Relaxed structures: MgLa2MoO6

One point defect at a time was put into MgLa2MoO6: O vacancy; La vacancy; Mg-on-La antisite. The perfect cell has 30 atoms. Its lattice was held, and the atoms relaxed.

A neutral O vacancy in MgLa2MoO6 (R-3), 30-atom cell, spin-polarized, relaxed in r2SCAN:
29
Lattice="-2.8406 4.9201 0 2.8406 4.9201 0 0 0 -13.47" pbc="T T T"
O -0.407 1.727 -12.446
La -0.014 6.612 -12.423
O -1.151 4.497 -12.312
O 1.655 3.797 -12.225
Mo -0.091 3.232 -11.2
O 0.971 7.593 -10.326
La 2.68 4.788 -10.118
O 0.982 1.974 -10.006
O 0.208 4.71 -9.847
Mg -0.067 6.555 -9.017
O -0.496 8.204 -7.925
La 0.001 3.208 -7.764
O 1.459 6.138 -7.759
Mo -2.746 4.973 -6.829
O -1.447 3.747 -5.776
O 0.591 1.698 -5.659
La 0.129 6.618 -5.587
O 1.421 4.55 -5.481
Mg 0.087 3.329 -4.506
La 0.004 0.04 -3.418
O -1.214 2.138 -3.4
O -0.42 5.016 -3.411
O 1.6 2.919 -3.225
Mo 0.027 6.571 -2.248
La 0.055 3.298 -1.162
O 1.297 5.316 -1.226
O -1.568 6.12 -1.125
O 0.474 8.12 -1.041
Mg -2.812 4.931 -0.004

A neutral O vacancy in MgLa2MoO6 (R-3), 30-atom cell, spin-polarized, relaxed in PBEsol:
29
Lattice="-2.826 4.8949 0 2.826 4.8949 0 0 0 -13.3607" pbc="T T T"
O -0.478 1.726 -12.357
O 1.558 3.767 -12.19
La -0.058 6.566 -12.245
O -1.249 4.499 -12.132
Mo -0.078 3.235 -11.114
O 1.12 1.994 -10.073
O 1.087 7.581 -10.134
La 2.751 4.818 -10.031
O 0.315 4.731 -9.834
Mg -0.081 6.489 -8.87
O -0.426 8.268 -7.876
La 0.037 3.22 -7.774
O 1.553 6.091 -7.683
Mo -2.679 4.966 -6.78
O -1.458 3.739 -5.778
O 0.557 1.619 -5.574
La 0.129 6.54 -5.548
O 1.392 4.511 -5.432
Mg 0.064 3.302 -4.47
La 2.795 4.932 -3.387
O -0.475 4.974 -3.393
O 1.58 7.027 -3.392
O 1.58 2.859 -3.188
Mo 0 6.525 -2.222
O 1.253 5.289 -1.254
La 0.015 3.238 -1.117
O -1.569 6.063 -1.079
O 0.458 8.066 -1.021
Mg 2.814 4.894 -0.001

A neutral La vacancy in MgLa2MoO6 (R-3), 30-atom cell, spin-polarized, relaxed in r2SCAN:
29
Lattice="-2.8406 4.9201 0 2.8406 4.9201 0 0 0 -13.47" pbc="T T T"
Mg 0 0 -13.361
O -0.452 1.817 -12.473
O 1.493 3.62 -12.473
O -1.041 4.403 -12.473
La 0 6.56 -12.262
Mo 0 3.28 -11.134
O 1.242 2.289 -10.199
O -1.479 2.699 -10.199
O 0.237 4.851 -10.199
Mg 0 6.56 -8.993
La 0 3.28 -7.813
O -1.166 5.393 -7.719
O 1.594 6.134 -7.719
O -0.428 8.153 -7.719
Mo 0 0 -6.783
O 0.406 1.616 -5.628
O -1.644 3.76 -5.628
O 1.238 4.464 -5.628
La 0 6.56 -5.634
Mg 0 3.28 -4.476
O -0.42 4.953 -3.351
O 1.602 7 -3.351
O -1.182 7.728 -3.351
La 0 0 -3.345
Mo 0 6.56 -2.231
O 1.219 5.411 -1.172
O -1.605 6.079 -1.172
O 0.385 8.191 -1.172
La 0 3.28 -1.033

A neutral La vacancy in MgLa2MoO6 (R-3), 30-atom cell, spin-polarized, relaxed in PBEsol:
29
Lattice="-2.826 4.8949 0 2.826 4.8949 0 0 0 -13.3607" pbc="T T T"
Mg 0 0 -13.252
O -0.465 1.808 -12.382
O 1.493 3.588 -12.382
O -1.028 4.394 -12.382
La 0 6.526 -12.132
Mo 0 3.263 -11.057
O 1.243 2.271 -10.106
O -1.481 2.683 -10.106
O 0.238 4.836 -10.106
Mg 0 6.526 -8.921
La 0 3.263 -7.805
O -1.162 5.357 -7.653
O 1.594 6.105 -7.653
O -0.432 8.117 -7.653
Mo 0 0 -6.719
O 0.411 1.592 -5.564
O -1.653 3.743 -5.564
O 1.242 4.455 -5.564
La 0 6.526 -5.589
Mg 0 3.263 -4.445
La 0 0 -3.323
O -0.42 4.935 -3.329
O 1.588 6.958 -3.329
O -1.168 7.686 -3.329
Mo 0 6.526 -2.213
O 1.208 5.379 -1.165
O -1.598 6.055 -1.165
O 0.39 8.146 -1.165
La 0 3.263 -1.022

A neutral Mg-on-La antisite in MgLa2MoO6 (R-3), 30-atom cell, spin-polarized, relaxed in r2SCAN:
30
Lattice="-2.8406 4.9201 0 2.8406 4.9201 0 0 0 -13.47" pbc="T T T"
Mg 0.007 9.764 -13.389
O -0.46 1.684 -12.467
O -1.029 4.413 -12.493
O 1.565 3.593 -12.333
La 0.039 6.469 -12.249
Mo 0.008 3.21 -11.2
O -1.732 3.105 -10.222
O 0.954 1.826 -10.104
O 0.664 4.908 -10.074
Mg 2.742 4.847 -9.848
Mg 0.009 6.636 -9.02
O -0.382 8.516 -8.1
La 0.003 3.44 -7.943
O -1.09 5.581 -7.656
O 1.658 6.295 -7.746
Mo -0.003 0.07 -6.753
O 1.14 4.364 -5.795
O -1.701 3.714 -5.685
La -0.001 6.53 -5.621
O 0.36 1.484 -5.432
Mg -0.006 3.278 -4.5
O -0.371 5.049 -3.5
O -1.15 7.769 -3.353
La 0 0.028 -3.321
O -1.174 2.174 -3.234
Mo -0.009 6.534 -2.233
O -1.711 5.957 -1.285
O 1.156 5.301 -1.166
La -0.017 3.188 -1.039
O 0.338 8.034 -1.042

A neutral Mg-on-La antisite in MgLa2MoO6 (R-3), 30-atom cell, spin-polarized, relaxed in PBEsol:
30
Lattice="-2.826 4.8949 0 2.826 4.8949 0 0 0 -13.3607" pbc="T T T"
Mg 0.012 9.748 -13.275
O -0.452 1.73 -12.365
O -1.013 4.424 -12.37
O 1.573 3.592 -12.242
La 0.044 6.491 -12.195
Mo 0.007 3.233 -11.114
O -1.723 3.09 -10.125
O 0.929 1.837 -10.021
O 0.649 4.865 -10.015
Mg 2.732 4.837 -9.708
Mg -0.011 6.578 -8.961
O -0.42 8.39 -8.007
La -0.012 3.36 -7.895
O 1.637 6.206 -7.711
O -1.143 5.479 -7.632
Mo -0.016 0.03 -6.685
O 1.145 4.348 -5.736
O -1.696 3.661 -5.625
La -0.017 6.478 -5.575
O 0.379 1.476 -5.399
Mg -0.006 3.25 -4.464
O -0.379 4.997 -3.461
La -2.804 4.917 -3.291
O -1.137 7.737 -3.33
O -1.175 2.136 -3.221
Mo 0.003 6.517 -2.221
O -1.66 5.982 -1.244
O 1.167 5.299 -1.141
La -0.008 3.212 -1.039
O 0.379 8.052 -1.041
